Relaxed structures: Zr2Si

In Zr2Si, one Si atom in 8 was replaced by Na or Nb. All runs used one cell of 24 atoms, in which the atoms and the lattice relaxed.

Na substituting for Si in Zr2Si (I4/mcm), 1 in 8, relaxed in r2SCAN:
{"group": "I422", "cell": {"a": 9.394, "c": 10.773}, "sites": [["Na", "2b", 0, 0, 0.5], ["Si", "2a", 0, 0, 0], ["Si", "4c", 0, 0.5, 0], ["Si", "4d", 0, 0.5, 0.25], ["Si", "4e", 0, 0, 0.2437], ["Zr", "16k", 0.0938, 0.2561, 0.3672], ["Zr", "16k", 0.0939, 0.2513, 0.8755]]}

Na substituting for Si in Zr2Si (I4/mcm), 1 in 8, relaxed in PBEsol:
{"group": "I422", "cell": {"a": 9.288, "c": 10.699}, "sites": [["Na", "2b", 0, 0, 0.5], ["Si", "2a", 0, 0, 0], ["Si", "4c", 0, 0.5, 0], ["Si", "4d", 0, 0.5, 0.25], ["Si", "4e", 0, 0, 0.2437], ["Zr", "16k", 0.0939, 0.2514, 0.8757], ["Zr", "16k", 0.0939, 0.2559, 0.3673]]}

Na substituting for Si in Zr2Si (I4/mcm), 1 in 8, relaxed in r2SCAN+SOC:
{"group": "I422", "cell": {"a": 9.394, "c": 10.772}, "sites": [["Na", "2b", 0, 0, 0.5], ["Si", "2a", 0, 0, 0], ["Si", "4c", 0, 0.5, 0], ["Si", "4d", 0, 0.5, 0.25], ["Si", "4e", 0, 0, 0.2437], ["Zr", "16k", 0.0938, 0.2561, 0.3672], ["Zr", "16k", 0.0939, 0.2513, 0.8755]]}

Na substituting for Si in Zr2Si (I4/mcm), 1 in 8, relaxed in HSE06:
{"group": "I422", "cell": {"a": 9.383, "c": 10.733}, "sites": [["Na", "2b", 0, 0, 0.5], ["Si", "2a", 0, 0, 0], ["Si", "4c", 0, 0.5, 0], ["Si", "4d", 0, 0.5, 0.25], ["Si", "4e", 0, 0, 0.2434], ["Zr", "16k", 0.094, 0.2561, 0.3665], ["Zr", "16k", 0.0943, 0.2512, 0.8746]]}

Na substituting for Si in Zr2Si (I4/mcm), 1 in 8, relaxed in HISS:
{"group": "I422", "cell": {"a": 9.388, "c": 10.71}, "sites": [["Na", "2b", 0, 0, 0.5], ["Si", "2a", 0, 0, 0], ["Si", "4c", 0, 0.5, 0], ["Si", "4d", 0, 0.5, 0.25], ["Si", "4e", 0, 0, 0.2434], ["Zr", "16k", 0.0939, 0.2562, 0.3666], ["Zr", "16k", 0.0941, 0.2511, 0.8745]]}

Nb substituting for Si in Zr2Si (I4/mcm), 1 in 8, relaxed in r2SCAN:
{"group": "I422", "cell": {"a": 9.371, "c": 10.78}, "sites": [["Nb", "2b", 0, 0, 0.5], ["Si", "2a", 0, 0, 0], ["Si", "4c", 0, 0.5, 0], ["Si", "4d", 0, 0.5, 0.25], ["Si", "4e", 0, 0, 0.2466], ["Zr", "16k", 0.0901, 0.2522, 0.3698], ["Zr", "16k", 0.0918, 0.2511, 0.8761]]}

Nb substituting for Si in Zr2Si (I4/mcm), 1 in 8, relaxed in PBEsol:
{"group": "I422", "cell": {"a": 9.269, "c": 10.699}, "sites": [["Nb", "2b", 0, 0, 0.5], ["Si", "2a", 0, 0, 0], ["Si", "4c", 0, 0.5, 0], ["Si", "4d", 0, 0.5, 0.25], ["Si", "4e", 0, 0, 0.2468], ["Zr", "16k", 0.0904, 0.252, 0.3702], ["Zr", "16k", 0.0916, 0.251, 0.8762]]}

Nb substituting for Si in Zr2Si (I4/mcm), 1 in 8, relaxed in r2SCAN+SOC:
{"group": "I422", "cell": {"a": 9.372, "c": 10.78}, "sites": [["Nb", "2b", 0, 0, 0.5], ["Si", "2a", 0, 0, 0], ["Si", "4c", 0, 0.5, 0], ["Si", "4d", 0, 0.5, 0.25], ["Si", "4e", 0, 0, 0.2466], ["Zr", "16k", 0.0901, 0.2522, 0.3698], ["Zr", "16k", 0.0918, 0.2511, 0.8761]]}

Nb substituting for Si in Zr2Si (I4/mcm), 1 in 8, relaxed in HSE06:
{"group": "I422", "cell": {"a": 9.357, "c": 10.739}, "sites": [["Nb", "2b", 0, 0, 0.5], ["Si", "2a", 0, 0, 0], ["Si", "4c", 0, 0.5, 0], ["Si", "4d", 0, 0.5, 0.25], ["Si", "4e", 0, 0, 0.2467], ["Zr", "16k", 0.09, 0.2522, 0.3693], ["Zr", "16k", 0.0921, 0.2513, 0.8755]]}

Nb substituting for Si in Zr2Si (I4/mcm), 1 in 8, relaxed in HISS:
{"group": "I422", "cell": {"a": 9.36, "c": 10.725}, "sites": [["Nb", "2b", 0, 0, 0.5], ["Si", "2a", 0, 0, 0], ["Si", "4c", 0, 0.5, 0], ["Si", "4d", 0, 0.5, 0.25], ["Si", "4e", 0, 0, 0.2467], ["Zr", "16k", 0.09, 0.2526, 0.3691], ["Zr", "16k", 0.0922, 0.2513, 0.8756]]}
